Relaxed structures: Nb2O5

The crystal structure of Nb2O5 was changed from Cmmm to I4/mmm, Pmmn or Pbam. The composition was held, and the atoms and the lattice relaxed within each structure's symmetry.

Nb2O5 (Pmmn), relaxed in PBE (VASP):
{"group": "Pmmn", "origin": 2, "cell": {"a": 3.84, "b": 13.009, "c": 4.009}, "sites": [["Nb", "4e", 0.25, 0.104, 0.9322], ["O", "2a", 0.25, 0.25, 0.9877], ["O", "4e", 0.25, 0.1022, 0.4872], ["O", "4e", 0.25, 0.5654, 0.0054]]}
